Computed properties of Mg2AlTaO6 (R3)

This crystal was modelled from Mg2ScTaO6 (R3) by replacing Sc by Al.

Structure relaxed by r2SCAN in the program VASP. Relaxed separately: the hybrid HSE06 (VASP) and PBEsol (VASP).

Computing times, on virtual CPUs of a shared Intel Xeon server
Method | k-points | One run
r2SCAN (VASP) | 6×6×6 | not given
PBEsol (VASP) | 6×6×6 | not given
r2SCAN+rVV10 (VASP) | 6×6×6 | not given
TASK (GPAW) | 6×6×6 | 3 min on 4 CPUs
HSEsol (VASP) | 4×4×4 | not given
HSE06 (VASP) | 3×3×3 | not given
RPA@r2SCAN (VASP) | n/a | not given
One run is the wall time to compute the 10-atom cell from scratch, at fixed geometry with those k-points, plus any analysis of its bands, orbitals and charges, which differs between methods. Semilocal runs correct the energies, forces and stresses of HSE06 (VASP) for a coarse k-mesh, and a single run's time leaves them out. The RPA's time for a cell covers about twenty starts of its program, on the primitive cell and several k-meshes, which count as one run.

The HSE06 k-mesh is coarse, which can put its gap about 0.05 eV off.

The crystal is trigonal (R3). Its primitive cell in POSCAR format:
Mg2AlTaO6
1.0
2.5316 1.4616 4.5192
-2.5316 1.4616 4.5192
0 -2.9233 4.5192
O Mg Al Ta
6 2 1 1
Direct
0.0783 0.4182 0.6714
0.4182 0.6714 0.0783
0.6714 0.0783 0.4182
0.9276 0.5685 0.1804
0.5685 0.1804 0.9276
0.1804 0.9276 0.5685
0.0013 0.0013 0.0013
0.5058 0.5058 0.5058
0.2927 0.2927 0.2927
0.793 0.793 0.793

Mg has 6 O at 2.02 to 2.18 Å; Ta has 6 O at 1.94 to 2.06 Å; Al has 6 O at 1.87 to 2.00 Å.

At 0 K, PBEsol finds no imaginary vibration at the zone centre. The RPA's numerical error is about 5 meV per atom in a crystal with a clear gap and 15 in one without, or at times three times that, so it doesn't resolve smaller differences. In RPA@r2SCAN (VASP), at the r2SCAN geometry, this crystal's formation energy from the elements is −3.145 eV/atom.

Property | Method and value
Band gap (eV) | r2SCAN gives 4.91, HSE06 gives 6.09, PBEsol gives 4.39
Formation energy (eV/atom) | r2SCAN gives −3.166, HSE06 gives −2.991, PBEsol gives −2.955
Volume per atom (Å³) | r2SCAN gives 10.03, HSE06 gives 10.02, PBEsol gives 10.07
Mean static permittivity | PBEsol gives 16.2
Bulk modulus (GPa) | r2SCAN gives 203, PBEsol gives 195
Harmonic-mean hole mass (m_e) | r2SCAN gives 1.72, HSE06 gives 1.68, PBEsol gives 1.72

In r2SCAN the gap is indirect; the valence edge is mainly O p; the conduction edge is mainly Ta d.